Relaxed structures: HfWN2

Biaxial strain was applied to HfWN2 in the (0001) plane. Positive strain is tensile. The atoms and the rest of the lattice relaxed, so that the only stress is the imposed one.

HfWN2 (P-6), relaxed in PBE (VASP):
{"group": "P-6", "cell": {"a": 5.253, "c": 5.856}, "sites": [["Hf", "1a", 0, 0, 0], ["Hf", "2h", "1/3", "2/3", 0.2503], ["N", "3j", 0.4082, 0.0124, 0], ["N", "3k", 0.3889, 0.0102, 0.5], ["W", "1b", 0, 0, 0.5], ["W", "2i", "2/3", "1/3", 0.2516]]}

HfWN2 (P-6), -0.75% biaxial strain in the (0001) plane, relaxed in PBE (VASP):
{"group": "P-6", "cell": {"a": 5.214, "c": 5.878}, "sites": [["Hf", "1a", 0, 0, 0], ["Hf", "2h", "1/3", "2/3", 0.2503], ["N", "3j", 0.4092, 0.0121, 0], ["N", "3k", 0.3898, 0.0098, 0.5], ["W", "1b", 0, 0, 0.5], ["W", "2i", "2/3", "1/3", 0.2517]]}

HfWN2 (P-6), -1.5% biaxial strain in the (0001) plane, relaxed in PBE (VASP):
{"group": "P-6", "cell": {"a": 5.175, "c": 5.901}, "sites": [["Hf", "1a", 0, 0, 0], ["Hf", "2h", "1/3", "2/3", 0.2503], ["N", "3j", 0.4103, 0.0119, 0], ["N", "3k", 0.3908, 0.0095, 0.5], ["W", "1b", 0, 0, 0.5], ["W", "2i", "2/3", "1/3", 0.2518]]}

HfWN2 (P-6), -2.25% biaxial strain in the (0001) plane, relaxed in PBE (VASP):
{"group": "P-6", "cell": {"a": 5.135, "c": 5.926}, "sites": [["Hf", "1a", 0, 0, 0], ["Hf", "2h", "1/3", "2/3", 0.2503], ["N", "3j", 0.4115, 0.0117, 0], ["N", "3k", 0.3919, 0.0093, 0.5], ["W", "1b", 0, 0, 0.5], ["W", "2i", "2/3", "1/3", 0.2519]]}

HfWN2 (P-6), -2.25% biaxial strain in the (0001) plane, other dimensions held, relaxed in PBE (VASP):
{"group": "P-6", "cell": {"a": 5.135, "c": 5.855}, "sites": [["Hf", "1a", 0, 0, 0], ["Hf", "2h", "1/3", "2/3", 0.2504], ["N", "3j", 0.4112, 0.0118, 0], ["N", "3k", 0.3919, 0.0093, 0.5], ["W", "1b", 0, 0, 0.5], ["W", "2i", "2/3", "1/3", 0.252]]}
